AgSr2LaSe4 (P2/m)

AgSr2LaSe4 was derived from NaSr2LaS4 (P2/m) by replacing S by Se, then replacing Na by Ag.

Method
The DFT code relaxed the cell in r2SCAN, with the DFT code's soft PAW datasets, plane waves to 500 eV, Gaussian smearing of 0.02 eV. A copy was also relaxed with the hybrid HSE06 and PBEsol.

Computing times, on virtual CPUs of a shared AMD EPYC server
Method | k-points | One run
r2SCAN | 4×6×4 | 61 s on 1 CPU
PBEsol | 4×6×4 | 34 s on 1 CPU
r2SCAN+SOC | 4×6×4 | 63 s on 2 CPUs
HSE06 | 2×4×2 | 56 s on 1 CPU
HISS | 2×4×2 | 66 s on 1 CPU
One run is the wall time to compute the 8-atom cell from scratch, at fixed geometry with those k-points, plus any analysis of its bands, orbitals and charges, which differs between methods. Semilocal runs correct the energies, forces and stresses of HSE06 and HISS for a coarse k-mesh, and a single run's time leaves them out.

A machine-learned potential finds that this structure, once disturbed, distorts and gains at least 18 meV per atom. The HSE06 k-mesh is coarse, which can put its gap about 0.05 eV off.

Structure
data_AgSr2LaSe4
_symmetry_space_group_name_H-M 'P2/m'
_symmetry_Int_Tables_number 10
_cell_length_a 7.425
_cell_length_b 4.384
_cell_length_c 7.535
_cell_angle_alpha 90
_cell_angle_beta 109.78
_cell_angle_gamma 90
loop_
_atom_site_label
_atom_site_fract_x
_atom_site_fract_y
_atom_site_fract_z
Ag1 0 0 0
Se1 0.7447 0 0.2424
Se2 0.2466 0.5 0.2371
Sr1 0 0.5 0.5
Sr2 0.5 0 0.5
La1 0.5 0.5 0

Properties
Property | Method and value
Band gap (eV) | r2SCAN gives 1.34, HSE06 gives 1.80, PBEsol gives 0.75
Formation energy (eV/atom) | r2SCAN gives −1.877, HSE06 gives −1.817, PBEsol gives −1.594
Volume per atom (Å³) | r2SCAN gives 28.85, HSE06 gives 28.86, PBEsol gives 27.61
Bulk modulus (GPa) | HSE06 gives 48, PBEsol gives 52
Harmonic-mean electron mass (m_e) | r2SCAN gives 0.510, HSE06 gives 0.461, PBEsol gives 0.466

In r2SCAN the gap is indirect; the valence edge is mainly Se p; the conduction edge is mainly La d and Sr d.

Stability
At 0 K, r2SCAN finds a vibration that is very soft or unstable.